Cu2Ga2Te3S (C2)

Cu2Ga2Te3S was built from CuGaS2 (I-42d) by replacing 75% of the S by Te in an ordered pattern.

Structure relaxed by HSE06 in a DFT program. Relaxed separately: r2SCAN and r2SCAN+rVV10+SOC.

Computing times, on virtual CPUs of a shared AMD EPYC server
Method | k-points | One run
HSE06 | 4×4×4 | 2.1 min on 2 CPUs
r2SCAN | 7×7×7 | 3.8 min on 1 CPU
r2SCAN+rVV10+SOC | 7×7×7 | 2.2 min on 6 CPUs
HSE12s | 3×3×3 | 1.8 min on 1 CPU
One run is the wall time to compute the 8-atom cell from scratch, at fixed geometry with those k-points, plus any analysis of its bands, orbitals and charges, which differs between methods. Semilocal runs correct the energies, forces and stresses of HSE06 and HSE12s for a coarse k-mesh, and a single run's time leaves them out.

The formation energy's elemental references include the S8 molecule.

data_Cu2Ga2Te3S
_symmetry_space_group_name_H-M 'C2'
_symmetry_Int_Tables_number 5
_cell_length_a 12.947
_cell_length_b 5.91
_cell_length_c 5.876
_cell_angle_alpha 90
_cell_angle_beta 116.11
_cell_angle_gamma 90
loop_
_atom_site_label
_atom_site_fract_x
_atom_site_fract_y
_atom_site_fract_z
Te1 0.2503 0.6299 0.2387
S1 0 0.6199 0.5
Te2 0 0.1263 0
Cu1 0.3867 0.3517 0.1636
Ga1 0.1196 0.3953 0.3865

Ga has 1 S at 2.35 and 3 Te at 2.61 to 2.64 Å; Cu has 1 S at 2.32 and 3 Te at 2.59 to 2.64 Å.

Property | Method and value
Band gap (eV) | HSE06 gives 1.44, r2SCAN gives 0.77
Formation energy (eV/atom) | HSE06 gives −0.476, r2SCAN gives −0.412, r2SCAN+rVV10+SOC gives −0.397
Volume per atom (Å³) | HSE06 gives 25.24, r2SCAN gives 24.91, r2SCAN+rVV10+SOC gives 24.56
Harmonic-mean electron mass (m_e) | r2SCAN gives 0.099
Harmonic-mean hole mass (m_e) | r2SCAN gives 0.24

In HSE06 the gap is direct. PBEsol in a DFT program disagrees on the band gap, giving 0.41 eV.

At 0 K, HSE06 finds no imaginary vibration at the zone centre. Its HSE06 energy of mixing from CuGaS2 and CuGaTe2 in the I-42d structure is +29 meV/atom.